Crystal record: Mg3P2 (C2/m)

Mg3P2 was derived from Mg3N2 (C2/m) by replacing N by P.

How was it computed?
HSE06: hybrid DFT (VASP), gave the structure
r2SCAN: meta-GGA DFT (VASP), relaxed for itself
SevenNet-l3i5: machine-learned potential, relaxed for itself

Computing times, on virtual CPUs of a shared Intel Xeon server
Method | k-points | One run
HSE06 (VASP) | 4×4×2 | 3.4 min on 12 CPUs
r2SCAN (VASP) | 7×7×3 | 4.5 min on 2 CPUs
mBJ (VASP) | 7×7×3 | 10 min on 1 CPU
DD-RSH-CAM (VASP) | 4×4×2 | 3.7 min on 8 CPUs
SevenNet-l3i5 | n/a | under 1 s on 1 CPU
One run is the wall time to compute the 15-atom cell from scratch, at fixed geometry with those k-points, plus any analysis of its bands, orbitals and charges, which differs between methods. One run of DD-RSH-CAM (VASP) leaves out the run for its permittivity. Semilocal runs correct the energies, forces and stresses of HSE06 (VASP) for a coarse k-mesh, and a single run's time leaves them out.

The formation energy's elemental references include orthorhombic P. The HSE06 k-mesh is coarse, which can put its gap about 0.05 eV off.

Where are the atoms?
The crystal is monoclinic (C2/m). Its primitive cell in fractional coordinates:
a, b, c = 3.986, 8.105, 9.671 Å; α, β, γ = 100.25°, 90°, 104.24°
P 0.8669 0.7338 0.5161
P 0.1331 0.2662 0.4839
P 0.8094 0.6189 0.8563
P 0.1906 0.3811 0.1437
P 0.5329 0.0658 0.8213
P 0.4671 0.9342 0.1787
Mg 0 0 0
Mg 0.9702 0.9404 0.3382
Mg 0.0298 0.0596 0.6618
Mg 0.7062 0.4125 0.6197
Mg 0.2938 0.5875 0.3803
Mg 0.6758 0.3516 0.9751
Mg 0.3242 0.6484 0.0249
Mg 0.6264 0.2527 0.2828
Mg 0.3736 0.7473 0.7172

What is known of its stability?
At 0 K, SevenNet-l3i5 finds no imaginary vibration in a supercell of 30 atoms.

What does the calculation predict?
Band gap (eV): HSE06 gives 2.04, r2SCAN gives 1.83
Formation energy (eV/atom): HSE06 gives −0.730, r2SCAN gives −0.778, SevenNet-l3i5 gives −0.638
Volume per atom (Å³): HSE06 gives 19.85, r2SCAN gives 19.87, SevenNet-l3i5 gives 20.18
Bulk modulus (GPa): SevenNet-l3i5 gives 63
Harmonic-mean electron mass (m_e): HSE06 gives 0.389, r2SCAN gives 0.438

In HSE06 the gap is indirect. PBEsol in the program VASP disagrees on the band gap, giving 1.31 eV.